Crystal record: Gd4IrGa12 (Im-3m)

The starting structure is that of Lu4PdGa12 (Im-3m), with Lu replaced by Gd, and Pd replaced by Ir.

Method
VASP relaxed the atoms and the lattice in PBE+U, with PBE PAW potentials (Ga_d, Gd, Ir), a 520 eV cutoff, Gaussian smearing of 0.1 eV, U = 6 eV on Gd f and 4×4×4 k-points along the computed cell's own vectors. The spins are collinear and spin–orbit coupling is left out, so no moment has an orbital part. An atom's moment is the part within a sphere round it, so the atoms' moments needn't add up to the cell's. In a test, a search of spin orders like the one below ended with antiparallel spins for three in four known antiferromagnets, and with parallel ones for seven in eight ferromagnets.

Computing times, on virtual CPUs of a shared Intel Xeon server
Method | k-points | Work | Runs | Total CPU time
PBE+U (VASP) | 4×4×4 | 1 cell of 17 atoms, relaxed | 6 | 10 h
A total includes any relaxation, mostly from another method's geometry, and further runs for band edges, spin states, other properties or references, whose cells and meshes can differ.

The PBE+U formation energy is against the pure elements, each relaxed by the same method, and has no fitted corrections. In a test on known compounds, such values lay typically 0.05 eV per atom from measured enthalpies, and over 0.18 in one case of ten. It doesn't show whether the crystal is stable against other compounds.

Structure
The crystal is cubic (Im-3m). Its 17-atom cell in fractional coordinates:
a, b, c = 7.523, 7.523, 7.523 Å; α, β, γ = 109.47°, 109.47°, 109.47°
Ga 0.75 0.25 0.5
Ga 0.75 0.5 0.25
Ga 0.5 0.25 0.75
Ga 0.25 0.5 0.75
Ga 0.25 0.75 0.5
Ga 0.5 0.75 0.25
Ga 0.7077 0.7077 0
Ga 0.2923 0 0.2923
Ga 0 0.2923 0.2923
Ga 0.2923 0.2923 0
Ga 0.7077 0 0.7077
Ga 0 0.7077 0.7077
Gd 0 0 0.5
Gd 0 0.5 0
Gd 0.5 0 0
Gd 0.5 0.5 0.5
Ir 0 0 0

Spin moments in μB, in the same order of atoms:
PBE+U: 0.00 0.00 0.00 0.00 0.00 0.00 0.00 0.00 0.00 0.00 0.00 0.00 6.93 6.93 −6.93 −6.93 0.00

Results
Property | Method and value
Net spin moment of the 17-atom cell | PBE+U gives 0.00 μB
Formation energy | PBE+U gives −0.587 eV/atom
Volume | PBE+U gives 19.28 Å³ per atom

In PBE+U the state given has antiparallel spins that cancel, and no gap or one of under 0.1 eV. Its spins started with sizes of 7 μB on Gd. The crystal was first relaxed from a start with parallel spins, and two other patterns of signs were then tried at that geometry. The lower lay 12 meV per atom of Gd below the first state, so it was relaxed in its turn and is the one given. The first had parallel spins, with a net moment of 28.29 μB for this cell. An order that wasn't tried may lie lower. The relaxation kept the symmetry of the atoms and their starting spins. Any distortions of under 0.02 Å were then averaged out.